Relaxed structures: Li2MgPb

In Li2MgPb, every Pb atom was replaced by In or Tl. Each began in the structure of Li2MgPb, and the atoms and the lattice relaxed within its symmetry.

Li2MgPb (Fm-3m), relaxed in rev-vdW-DF2 (Quantum ESPRESSO):
{"group": "Fm-3m", "cell": {"a": 6.789}, "sites": [["Li", "8c", 0.25, 0.25, 0.25], ["Mg", "4a", 0, 0, 0], ["Pb", "4b", 0, 0, 0.5]]}

Li2MgPb (Fm-3m), relaxed in SCAN (VASP):
{"group": "Fm-3m", "cell": {"a": 6.735}, "sites": [["Li", "8c", 0.25, 0.25, 0.25], ["Mg", "4a", 0, 0, 0], ["Pb", "4b", 0, 0, 0.5]]}

Li2MgIn (Fm-3m), relaxed in rev-vdW-DF2 (Quantum ESPRESSO):
{"group": "Fm-3m", "cell": {"a": 6.686}, "sites": [["In", "4b", 0, 0, 0.5], ["Li", "8c", 0.25, 0.25, 0.25], ["Mg", "4a", 0, 0, 0]]}

Li2MgTl (Fm-3m), relaxed in PBEsol (GPAW):
{"group": "Fm-3m", "cell": {"a": 6.675}, "sites": [["Li", "8c", 0.25, 0.25, 0.25], ["Mg", "4a", 0, 0, 0], ["Tl", "4b", 0, 0, 0.5]]}

Li2MgTl (Fm-3m), relaxed in rev-vdW-DF2 (Quantum ESPRESSO):
{"group": "Fm-3m", "cell": {"a": 6.742}, "sites": [["Li", "8c", 0.25, 0.25, 0.25], ["Mg", "4a", 0, 0, 0], ["Tl", "4b", 0, 0, 0.5]]}

Li2MgTl (Fm-3m), relaxed in SCAN (VASP):
{"group": "Fm-3m", "cell": {"a": 6.599}, "sites": [["Li", "8c", 0.25, 0.25, 0.25], ["Mg", "4a", 0, 0, 0], ["Tl", "4b", 0, 0, 0.5]]}
